Relaxed structures: InSe

In strained InSe, one In atom in 16 (site 2 of 2) was replaced by Ge, Sn or Pb. All runs used one cell of 32 atoms, in which the atoms and the lattice normal to the strained plane relaxed.

InSe (P-6m2), under +1.5% of biaxial strain in the (0001) plane, relaxed in PBE+D3(BJ) (GPAW):
{"group": "P-6m2", "cell": {"a": 4.085, "c": 16.36}, "sites": [["In", "2g", 0, 0, 0.4149], ["In", "2i", "2/3", "1/3", 0.0851], ["Se", "2h", "1/3", "2/3", 0.1616], ["Se", "2i", "2/3", "1/3", 0.3385]]}

Ge substituting for In (site 2 of 2) in InSe (P-6m2), under +1.5% of biaxial strain in the (0001) plane, 1 in 16, spin-polarized, relaxed in PBE+D3(BJ) (GPAW):
{"group": "P3m1", "cell": {"a": 8.17, "c": 16.279}, "sites": [["Ge", "1a", 0, 0, 0.9078], ["In", "1a", 0, 0, 0.0795], ["In", "1b", "1/3", "2/3", 0.4146], ["In", "1b", "1/3", "2/3", 0.5856], ["In", "3d", 0.3342, 0.1671, 0.4148], ["In", "3d", 0.3343, 0.1672, 0.5861], ["In", "3d", 0.5008, 0.0015, 0.0862], ["In", "3d", 0.502, 0.004, 0.9156], ["Se", "1a", 0, 0, 0.3388], ["Se", "1a", 0, 0, 0.6621], ["Se", "1c", "2/3", "1/3", 0.1636], ["Se", "1c", "2/3", "1/3", 0.8359], ["Se", "3d", 0.0004, 0.5002, 0.3377], ["Se", "3d", 0.0009, 0.5004, 0.6632], ["Se", "3d", 0.1637, 0.3273, 0.8405], ["Se", "3d", 0.1654, 0.3307, 0.1602]]}

Sn substituting for In (site 2 of 2) in InSe (P-6m2), under +1.5% of biaxial strain in the (0001) plane, 1 in 16, spin-polarized, relaxed in PBE+D3(BJ) (GPAW):
{"group": "P3m1", "cell": {"a": 8.17, "c": 16.367}, "sites": [["In", "1a", 0, 0, 0.0889], ["In", "1b", "1/3", "2/3", 0.4146], ["In", "1b", "1/3", "2/3", 0.585], ["In", "3d", 0.3336, 0.1668, 0.585], ["In", "3d", 0.3336, 0.1668, 0.4147], ["In", "3d", 0.5001, 0.0003, 0.0864], ["In", "3d", 0.5012, 0.0025, 0.9162], ["Se", "1a", 0, 0, 0.3386], ["Se", "1a", 0, 0, 0.6617], ["Se", "1c", "2/3", "1/3", 0.1625], ["Se", "1c", "2/3", "1/3", 0.8376], ["Se", "3d", 0.1686, 0.3372, 0.1633], ["Se", "3d", 0.1721, 0.3441, 0.8357], ["Se", "3d", 0.5001, 0.0002, 0.3382], ["Se", "3d", 0.5001, 0.0002, 0.6616], ["Sn", "1a", 0, 0, 0.908]]}

Pb substituting for In (site 2 of 2) in InSe (P-6m2), under +1.5% of biaxial strain in the (0001) plane, 1 in 16, spin-polarized, relaxed in PBE+D3(BJ) (GPAW):
{"group": "P3m1", "cell": {"a": 8.17, "c": 16.419}, "sites": [["In", "1a", 0, 0, 0.101], ["In", "1b", "1/3", "2/3", 0.4147], ["In", "1b", "1/3", "2/3", 0.5846], ["In", "3d", 0.0015, 0.5007, 0.9142], ["In", "3d", 0.333, 0.1665, 0.5845], ["In", "3d", 0.3337, 0.1669, 0.4148], ["In", "3d", 0.5001, 0.0001, 0.0841], ["Pb", "1a", 0, 0, 0.9146], ["Se", "1a", 0, 0, 0.3387], ["Se", "1a", 0, 0, 0.6612], ["Se", "1c", "2/3", "1/3", 0.1603], ["Se", "1c", "2/3", "1/3", 0.8389], ["Se", "3d", 0.1729, 0.3458, 0.1651], ["Se", "3d", 0.1737, 0.3474, 0.8335], ["Se", "3d", 0.5001, 0.0003, 0.3385], ["Se", "3d", 0.5002, 0.0005, 0.6605]]}
